Tetragonal TiRuRhZn from first principles

The starting structure is a calculated one from the Alexandria database (agm005188228).

Method
r2SCAN: meta-GGA DFT (our DFT code), gave the structure
HSE06: hybrid DFT (our DFT code), at the r2SCAN geometry
PBEsol: plane-wave DFT (our DFT code), relaxed for itself
PET-MAD-S 1.6: machine-learned potential, relaxed for itself

Computing times, on virtual CPUs of a shared Intel Xeon server
Method | k-points | One run
r2SCAN (our DFT code) | 11×11×6 | 1.9 min on 1 CPU
r2SCAN (VASP) | 11×11×6 | not given
PBEsol (our DFT code) | 11×11×6 | 74 s on 1 CPU
TM (VASP) | 11×11×6 | not given
r2SCAN+SOC (our DFT code) | 11×11×6 | 1.7 min on 2 CPUs
HSE06 (our DFT code) | 10×10×6 | 2.5 min on 4 CPUs
PET-MAD-S 1.6 | n/a | under 1 s on 1 CPU
One run is the wall time to compute the 4-atom cell from scratch, at fixed geometry with those k-points, plus any analysis of its bands, orbitals and charges, which differs between methods.

The Fermi velocity is from interpolated bands, which at times puts it 10 to 20% too low. HSE06 tends to make a metal's bands too wide and its moments too large, so a GGA is often nearer to measurement. The density of states is a broadened average over interpolated bands, and can be 20% or more from the value at the Fermi level itself.

Structure
The crystal is tetragonal (P4mm). Its primitive cell in POSCAR format:
TiRuRhZn
1.0
3.0567 0 0
0 3.0567 0
0 0 5.9459
Ti Zn Ru Rh
1 1 1 1
Direct
0 0 0.9993
0 0 0.4903
0.5 0.5 0.2397
0.5 0.5 0.7376

Properties
Property | r2SCAN | HSE06 | PBEsol | PET-MAD-S 1.6
Formation energy (eV/atom) | −0.642 | n/a | −0.566 | −0.648
Volume per atom (Å³) | 13.89 | n/a | 13.67 | 13.95
Bulk modulus (GPa) | n/a | n/a | 215 | 188
Density of states at E_F (states/eV per atom) | 0.49 | 0.36 | 0.54 | n/a
Shear modulus (GPa) | n/a | n/a | 89 | 83
Debye temperature from elasticity (K) | n/a | n/a | 423 | 410
Highest phonon at Γ (cm⁻¹) | n/a | n/a | 289 | 300
Mean Fermi velocity (10⁵ m/s) | 4.3 | 5.6 | 3.9 | n/a

It has no band gap in r2SCAN. It has none in HSE06 either.

Stability
At 0 K, PBEsol finds no imaginary vibration at the zone centre.